Computed properties of Ta2Nb2C3 (I4/mmm)

Ta2Nb2C3 was built from Cr2Nb2C3 (I4/mmm; itself made from Nb4N3 by substitution) by replacing Cr by Ta.

The geometry is from PBEsol (VASP, 520 eV cutoff) under symmetry constraints. Values from the machine-learned potential PET-OMat-S follow a separate relaxation.

Computing times, on virtual CPUs of a shared server
Method | k-points | One run
PBEsol (VASP) | 12×12×12 | 2.4 min on 2 CPUs
PET-OMat-S | n/a | under 1 s on 1 CPU
One run is the wall time to compute the 7-atom cell from scratch, at fixed geometry with those k-points, plus any analysis of its bands, orbitals and charges, which differs between methods.

The density of states is a broadened average over interpolated bands, and can be 20% or more from the value at the Fermi level itself. The formation energy's elemental references include diamond-cubic C.

Property | PBEsol | PET-OMat-S
Formation energy (eV/atom) | −0.631 | −0.614
Volume per atom (Å³) | 12.33 | 12.67
Bulk modulus (GPa) | n/a | 266
Density of states at E_F (states/eV per atom) | 0.39 | n/a

It has no band gap in PBEsol, and the states at the Fermi level are mainly Nb d and Ta d.

At 0 K, PET-OMat-S finds no imaginary vibration in a supercell of 56 atoms.

data_Ta2Nb2C3
_symmetry_space_group_name_H-M 'I4/mmm'
_symmetry_Int_Tables_number 139
_cell_length_a 4.411
_cell_length_b 4.411
_cell_length_c 8.875
_cell_angle_alpha 90
_cell_angle_beta 90
_cell_angle_gamma 90
loop_
_atom_site_label
_atom_site_fract_x
_atom_site_fract_y
_atom_site_fract_z
C1 0 0.5 0.25
C2 0 0 0
Ta1 0 0 0.236
Nb1 0 0.5 0